Relaxed structures: Hf2ZrTiN4

In Hf2ZrTiN4, every Ti atom was replaced by V or Cr. Each began in the structure of Hf2ZrTiN4, and the atoms and the lattice relaxed within its symmetry.

Hf2ZrTiN4 (Pmmm), relaxed in r2SCAN (our DFT code):
{"group": "Pmmm", "cell": {"a": 3.165, "b": 4.487, "c": 6.332}, "sites": [["Hf", "2t", 0.5, 0.5, 0.2447], ["N", "1e", 0, 0.5, 0], ["N", "1g", 0, 0.5, 0.5], ["N", "2s", 0.5, 0, 0.2389], ["Ti", "1a", 0, 0, 0], ["Zr", "1c", 0, 0, 0.5]]}

Hf2ZrTiN4 (Pmmm), relaxed in MS1 (VASP):
{"group": "Pmmm", "cell": {"a": 3.159, "b": 4.479, "c": 6.321}, "sites": [["Hf", "2t", 0.5, 0.5, 0.245], ["N", "1e", 0, 0.5, 0], ["N", "1g", 0, 0.5, 0.5], ["N", "2s", 0.5, 0, 0.2385], ["Ti", "1a", 0, 0, 0], ["Zr", "1c", 0, 0, 0.5]]}

Hf2ZrTiN4 (Pmmm), relaxed in HSE12s (our DFT code):
{"group": "Pmmm", "cell": {"a": 3.156, "b": 4.461, "c": 6.29}, "sites": [["Hf", "2t", 0.5, 0.5, 0.2449], ["N", "1e", 0, 0.5, 0], ["N", "1g", 0, 0.5, 0.5], ["N", "2s", 0.5, 0, 0.2385], ["Ti", "1a", 0, 0, 0], ["Zr", "1c", 0, 0, 0.5]]}

Hf2ZrTiN4 (Pmmm), relaxed in HSE06 (our DFT code):
{"group": "Pmmm", "cell": {"a": 3.164, "b": 4.47, "c": 6.298}, "sites": [["Hf", "2t", 0.5, 0.5, 0.2448], ["N", "1e", 0, 0.5, 0], ["N", "1g", 0, 0.5, 0.5], ["N", "2s", 0.5, 0, 0.2392], ["Ti", "1a", 0, 0, 0], ["Zr", "1c", 0, 0, 0.5]]}

Hf2ZrVN4 (Pmmm), spin-polarized, relaxed in PBEsol (our DFT code):
{"group": "Pmmm", "cell": {"a": 3.132, "b": 4.458, "c": 6.246}, "sites": [["Hf", "2t", 0.5, 0.5, 0.2431], ["N", "1e", 0, 0.5, 0], ["N", "1g", 0, 0.5, 0.5], ["N", "2s", 0.5, 0, 0.2375], ["V", "1a", 0, 0, 0], ["Zr", "1c", 0, 0, 0.5]]}

Hf2ZrVN4 (Pmmm), spin-polarized, relaxed in MS1 (VASP):
{"group": "Pmmm", "cell": {"a": 3.189, "b": 4.482, "c": 6.278}, "sites": [["Hf", "2t", 0.5, 0.5, 0.2435], ["N", "1e", 0, 0.5, 0], ["N", "1g", 0, 0.5, 0.5], ["N", "2s", 0.5, 0, 0.2428], ["V", "1a", 0, 0, 0], ["Zr", "1c", 0, 0, 0.5]]}

Hf2ZrCrN4 (Pmmm), spin-polarized, relaxed in PBEsol (our DFT code):
{"group": "Pmmm", "cell": {"a": 3.137, "b": 4.471, "c": 6.22}, "sites": [["Cr", "1a", 0, 0, 0], ["Hf", "2t", 0.5, 0.5, 0.2443], ["N", "1e", 0, 0.5, 0], ["N", "1g", 0, 0.5, 0.5], ["N", "2s", 0.5, 0, 0.2328], ["Zr", "1c", 0, 0, 0.5]]}

Hf2ZrCrN4 (Pmmm), spin-polarized, relaxed in MS1 (VASP):
{"group": "Pmmm", "cell": {"a": 3.15, "b": 4.483, "c": 6.282}, "sites": [["Cr", "1a", 0, 0, 0], ["Hf", "2t", 0.5, 0.5, 0.2481], ["N", "1e", 0, 0.5, 0], ["N", "1g", 0, 0.5, 0.5], ["N", "2s", 0.5, 0, 0.2312], ["Zr", "1c", 0, 0, 0.5]]}

Hf2ZrCrN4 (Pmmm), spin-polarized, relaxed in HSE12s (our DFT code):
{"group": "Pmmm", "cell": {"a": 3.148, "b": 4.501, "c": 6.293}, "sites": [["Cr", "1a", 0, 0, 0], ["Hf", "2t", 0.5, 0.5, 0.2491], ["N", "1e", 0, 0.5, 0], ["N", "1g", 0, 0.5, 0.5], ["N", "2s", 0.5, 0, 0.2345], ["Zr", "1c", 0, 0, 0.5]]}

Hf2ZrCrN4 (Pmmm), spin-polarized, relaxed in HSE06 (our DFT code):
{"group": "Pmmm", "cell": {"a": 3.151, "b": 4.508, "c": 6.289}, "sites": [["Cr", "1a", 0, 0, 0], ["Hf", "2t", 0.5, 0.5, 0.2487], ["N", "1e", 0, 0.5, 0], ["N", "1g", 0, 0.5, 0.5], ["N", "2s", 0.5, 0, 0.2337], ["Zr", "1c", 0, 0, 0.5]]}

Hf2ZrVN4 (Pmmm), held on the lattice of Hf2ZrTiN4, spin-polarized, relaxed in r2SCAN (our DFT code):
{"group": "Pmmm", "cell": {"a": 3.165, "b": 4.487, "c": 6.332}, "sites": [["Hf", "2t", 0.5, 0.5, 0.2432], ["N", "1e", 0, 0.5, 0], ["N", "1g", 0, 0.5, 0.5], ["N", "2s", 0.5, 0, 0.2425], ["V", "1a", 0, 0, 0], ["Zr", "1c", 0, 0, 0.5]]}

Hf2ZrVN4 (Pmmm), held on the lattice of Hf2ZrTiN4, spin-polarized, relaxed in PBEsol (our DFT code):
{"group": "Pmmm", "cell": {"a": 3.145, "b": 4.459, "c": 6.293}, "sites": [["Hf", "2t", 0.5, 0.5, 0.2428], ["N", "1e", 0, 0.5, 0], ["N", "1g", 0, 0.5, 0.5], ["N", "2s", 0.5, 0, 0.2379], ["V", "1a", 0, 0, 0], ["Zr", "1c", 0, 0, 0.5]]}

Hf2ZrVN4 (Pmmm), held on the lattice of Hf2ZrTiN4, spin-polarized, relaxed in MS1 (VASP):
{"group": "Pmmm", "cell": {"a": 3.159, "b": 4.479, "c": 6.321}, "sites": [["Hf", "2t", 0.5, 0.5, 0.2433], ["N", "1e", 0, 0.5, 0], ["N", "1g", 0, 0.5, 0.5], ["N", "2s", 0.5, 0, 0.2426], ["V", "1a", 0, 0, 0], ["Zr", "1c", 0, 0, 0.5]]}

Hf2ZrVN4 (Pmmm), held on the lattice of Hf2ZrTiN4, spin-polarized, relaxed in HSE06 (our DFT code):
{"group": "Pmmm", "cell": {"a": 3.163, "b": 4.47, "c": 6.298}, "sites": [["Hf", "2t", 0.5, 0.5, 0.2431], ["N", "1e", 0, 0.5, 0], ["N", "1g", 0, 0.5, 0.5], ["N", "2s", 0.5, 0, 0.2457], ["V", "1a", 0, 0, 0], ["Zr", "1c", 0, 0, 0.5]]}
